Relaxed structures: Cs2SnBr3I3

In Cs2SnBr3I3, one Br atom in 12 (site 2 of 2) was replaced by S, Se or Te. All runs used one cell of 36 atoms, in which the atoms and the lattice relaxed.

S substituting for Br (site 2 of 2) in Cs2SnBr3I3 (Fmm2), 1 in 12, relaxed in PBE:
36
Lattice="-0.0042 -12.3336 0.0031 -0.0375 -0.0031 11.59 -11.3513 6.1643 -5.7599" pbc="T T T"
I -11.254 -6.167 -2.929
Cs -8.306 -3.314 -2.769
Br -11.27 -0.034 -2.82
Cs -8.295 3.316 -2.782
Br -5.678 -6.174 -2.74
I -2.686 -6.176 -0.142
I -8.238 -0.022 -0.053
Br -11.165 2.743 -0.089
Br -5.614 -8.921 -0.02
I -8.558 -6.165 0.037
Sn -5.619 -6.169 -0.021
Br -5.603 -3.418 -0.033
Br -11.192 -2.761 -0.048
Sn -11.147 -0.007 0.031
I -2.97 -0.021 0.112
Cs -2.592 -8.942 2.696
Cs -2.559 -3.415 2.685
Cs -8.591 -3.279 2.818
Cs -8.585 3.282 2.809
I -5.537 -6.16 2.921
I -11.168 0.011 2.945
S -7.737 0.002 4.564
I -3.109 -0.017 4.635
I -8.579 -6.165 5.647
I -2.73 -6.16 5.688
Sn -5.61 0.001 5.832
Br -5.604 2.727 5.845
Br -5.631 -2.724 5.894
I -9.245 -0.013 6.529
Cs -2.787 -9.079 8.638
I -5.427 0.024 8.603
Cs -2.8 -3.247 8.663
Br -0.264 -0.016 8.808
Br -0.11 -9.634 11.452
Br -0.078 -2.716 11.462
Sn -0.125 -0.007 11.483

Se substituting for Br (site 2 of 2) in Cs2SnBr3I3 (Fmm2), 1 in 12, spin-polarized, relaxed in PBE:
36
Lattice="0 -11.9231 0 0.0227 0 11.6793 -11.5737 5.9615 -5.8619" pbc="T T T"
I -11.487 -5.958 -2.989
Cs -8.584 -3.007 -2.976
Cs -8.584 3.014 -2.976
Br -5.759 -5.958 -2.702
Br -11.393 0.003 -2.744
Br -11.486 -2.682 -0.094
Sn -11.477 0.003 -0.076
Br -11.486 2.689 -0.094
Br -0.085 -9.24 -0.033
Br -5.752 -8.639 -0.045
I -8.648 -5.958 -0.032
Sn -5.757 -5.958 -0.037
I -2.865 -5.958 -0.037
Br -5.752 -3.278 -0.045
Br -0.085 -2.677 -0.033
I -8.586 0.003 0.005
Sn -0.092 0.003 -0.013
I -2.984 0.003 0.164
Cs -2.789 -8.838 2.891
I -5.756 -5.958 2.858
Cs -8.76 -3.06 2.9
Cs -2.789 -3.079 2.891
Cs -8.76 3.066 2.9
Se -6.562 0.003 3.42
I -2.85 0.003 5.576
I -8.752 -5.958 5.689
I -2.794 -5.958 5.726
I -8.799 0.003 5.785
Sn -5.69 0.003 5.83
Br -5.713 -2.723 6.001
Br -5.713 2.729 6.001
Cs -2.906 -8.916 8.717
I 0.017 -5.958 8.671
Cs -2.906 -3.001 8.717
I -5.727 0.003 8.692
Br -0.213 0.003 9.003

Te substituting for Br (site 2 of 2) in Cs2SnBr3I3 (Fmm2), 1 in 12, spin-polarized, relaxed in PBE:
{"group": "Imm2", "cell": {"a": 12.059, "b": 22.958, "c": 11.617}, "sites": [["Br", "2a", 0, 0, 0.7331], ["Br", "4c", 0.222, 0, 0.5052], ["Br", "4c", 0.2277, 0.5, 0.4953], ["Br", "4d", 0, 0.2678, 0.2268], ["Br", "8e", 0.2227, 0.2565, 0.0011], ["Cs", "8e", 0.2434, 0.1275, 0.2487], ["Cs", "8e", 0.2485, 0.1208, 0.7557], ["I", "2a", 0, 0, 0.2539], ["I", "2b", 0, 0.5, 0.2601], ["I", "4d", 0, 0.1258, 0.5001], ["I", "4d", 0, 0.1306, 0.0168], ["I", "4d", 0, 0.2449, 0.7522], ["I", "4d", 0, 0.3723, 0.5131], ["I", "4d", 0, 0.3832, 0.9741], ["Sn", "2a", 0, 0, 0.5033], ["Sn", "2b", 0, 0.5, 0.5098], ["Sn", "4d", 0, 0.2561, 0.9988], ["Te", "2b", 0, 0.5, 0.753]]}
